Relaxed structures: Ti6PdSn

One point defect at a time was put into Ti6PdSn: Sn-on-Ti antisite; Sn vacancy. The perfect cell has 32 atoms. Its lattice was held, and the atoms relaxed.

Ti6PdSn (Pm-3), relaxed in PBEsol:
{"group": "Pm-3", "cell": {"a": 5.08}, "sites": [["Pd", "1a", 0, 0, 0], ["Sn", "1b", 0.5, 0.5, 0.5], ["Ti", "6g", 0, 0.2417, 0.5]]}

Ti6PdSn (Pm-3), relaxed in r2SCAN+rVV10:
{"group": "Pm-3", "cell": {"a": 5.115}, "sites": [["Pd", "1a", 0, 0, 0], ["Sn", "1b", 0.5, 0.5, 0.5], ["Ti", "6g", 0, 0.2412, 0.5]]}

A neutral Sn-on-Ti antisite in Ti6PdSn (Pm-3), 32-atom cell, relaxed in r2SCAN:
{"group": "Imm2", "cell": {"a": 10.262, "b": 10.262, "c": 10.262}, "sites": [["Pd", "4c", 0.2469, 0.5, 0.7515], ["Pd", "4c", 0.249, 0.5, 0.2494], ["Sn", "2a", 0, 0, 0.1322], ["Sn", "4d", 0, 0.251, 0.5006], ["Sn", "4d", 0, 0.2581, 0.9924], ["Ti", "2a", 0, 0, 0.3886], ["Ti", "2a", 0, 0, 0.6332], ["Ti", "2a", 0, 0, 0.8638], ["Ti", "2b", 0, 0.5, 0.1267], ["Ti", "2b", 0, 0.5, 0.3692], ["Ti", "2b", 0, 0.5, 0.6249], ["Ti", "2b", 0, 0.5, 0.8613], ["Ti", "8e", 0.1286, 0.2514, 0.2504], ["Ti", "8e", 0.1315, 0.2482, 0.7495], ["Ti", "8e", 0.2493, 0.1214, 0.0004], ["Ti", "8e", 0.2496, 0.1223, 0.5028]]}

A neutral Sn-on-Ti antisite in Ti6PdSn (Pm-3), 32-atom cell, relaxed in PBEsol:
{"group": "Imm2", "cell": {"a": 10.161, "b": 10.161, "c": 10.161}, "sites": [["Pd", "4c", 0.247, 0.5, 0.7515], ["Pd", "4c", 0.249, 0.5, 0.2493], ["Sn", "2a", 0, 0, 0.1327], ["Sn", "4d", 0, 0.2513, 0.5006], ["Sn", "4d", 0, 0.2578, 0.9925], ["Ti", "2a", 0, 0, 0.3897], ["Ti", "2a", 0, 0, 0.6326], ["Ti", "2a", 0, 0, 0.8633], ["Ti", "2b", 0, 0.5, 0.1268], ["Ti", "2b", 0, 0.5, 0.3693], ["Ti", "2b", 0, 0.5, 0.6252], ["Ti", "2b", 0, 0.5, 0.8617], ["Ti", "8e", 0.1286, 0.2515, 0.2506], ["Ti", "8e", 0.1315, 0.2485, 0.7491], ["Ti", "8e", 0.2495, 0.1214, 0.0002], ["Ti", "8e", 0.2496, 0.1223, 0.5029]]}

A neutral Sn-on-Ti antisite in Ti6PdSn (Pm-3), 32-atom cell, relaxed in r2SCAN+rVV10:
{"group": "Imm2", "cell": {"a": 10.23, "b": 10.23, "c": 10.23}, "sites": [["Pd", "4c", 0.2471, 0, 0.7515], ["Pd", "4c", 0.2489, 0, 0.2494], ["Sn", "2b", 0, 0.5, 0.1321], ["Sn", "4d", 0, 0.242, 0.9925], ["Sn", "4d", 0, 0.249, 0.5006], ["Ti", "2a", 0, 0, 0.1268], ["Ti", "2a", 0, 0, 0.3692], ["Ti", "2a", 0, 0, 0.6251], ["Ti", "2a", 0, 0, 0.8614], ["Ti", "2b", 0, 0.5, 0.3886], ["Ti", "2b", 0, 0.5, 0.6333], ["Ti", "2b", 0, 0.5, 0.8638], ["Ti", "8e", 0.1286, 0.2488, 0.2504], ["Ti", "8e", 0.1316, 0.2518, 0.7495], ["Ti", "8e", 0.2493, 0.3787, 0.0003], ["Ti", "8e", 0.2496, 0.3778, 0.5028]]}

A neutral Sn vacancy in Ti6PdSn (Pm-3), 32-atom cell, relaxed in r2SCAN:
{"group": "Im-3", "cell": {"a": 10.262}, "sites": [["Pd", "8c", 0.25, 0.25, 0.25], ["Sn", "6b", 0, 0, 0.5], ["Ti", "24g", 0, 0.2481, 0.1286], ["Ti", "24g", 0, 0.2504, 0.3704]]}

A neutral Sn vacancy in Ti6PdSn (Pm-3), 32-atom cell, relaxed in PBEsol:
{"group": "Im-3", "cell": {"a": 10.161}, "sites": [["Pd", "8c", 0.25, 0.25, 0.25], ["Sn", "6b", 0, 0, 0.5], ["Ti", "24g", 0, 0.2472, 0.128], ["Ti", "24g", 0, 0.2505, 0.3705]]}

A neutral Sn vacancy in Ti6PdSn (Pm-3), 32-atom cell, relaxed in r2SCAN+rVV10:
{"group": "Im-3", "cell": {"a": 10.23}, "sites": [["Pd", "8c", 0.25, 0.25, 0.25], ["Sn", "6b", 0, 0, 0.5], ["Ti", "24g", 0, 0.2479, 0.1285], ["Ti", "24g", 0, 0.2504, 0.3704]]}
